Relaxed structures: VNbAs2Br2

In a sheet of VNbAs2Br2, a fraction x of the Nb atoms was replaced by Ta. Every composition used one cell of 12 atoms with 2 of these sites, and the atoms and the in-plane lattice relaxed.

A sheet of VNbAs2Br2, spin-polarized, relaxed in PBEsol (Quantum ESPRESSO):
12
Lattice="-3.378 5.8354 0 -3.378 -5.8354 0 0 0 16.4002" pbc="T T F"
As -3.378 -3.746 6.527
As -3.378 2.09 6.527
As -5.067 -1.1 6.578
As -1.689 -1.1 6.578
Nb -5.067 0.95 8.047
Nb -1.689 0.95 8.047
V -3.378 -1.928 8.2
V -3.378 3.908 8.2
Br -3.378 -3.88 9.865
Br -5.067 -0.995 9.895
Br -1.689 -0.995 9.895
Br -3.378 1.956 9.865

A sheet of V2TaNbAs4Br4, spin-polarized, relaxed in PBEsol (Quantum ESPRESSO):
12
Lattice="-3.378 5.8337 0 -3.378 -5.8337 0 0 0 16.4107" pbc="T T F"
As -3.338 -3.756 6.514
As -3.418 2.077 6.514
As -5.067 -1.071 6.555
As -1.689 -1.125 6.572
Nb -1.689 0.963 8.006
Ta -5.067 0.935 8.057
V -3.403 -1.922 8.184
V -3.353 3.912 8.184
Br -3.384 -3.878 9.854
Br -5.067 -0.991 9.918
Br -1.689 -0.988 9.859
Br -3.372 1.956 9.854

A sheet of VTaAs2Br2, spin-polarized, relaxed in PBEsol (Quantum ESPRESSO):
12
Lattice="-3.3782 5.8324 0 -3.3782 -5.8324 0 0 0 16.4107" pbc="T T F"
As -3.378 -3.773 6.514
As -3.378 2.059 6.514
As -5.067 -1.093 6.555
As -1.689 -1.093 6.555
Ta -5.067 0.943 8.03
Ta -1.689 0.943 8.03
V -3.378 -1.912 8.181
V -3.378 3.921 8.181
Br -3.378 -3.873 9.86
Br -5.067 -0.985 9.895
Br -1.689 -0.985 9.895
Br -3.378 1.959 9.86
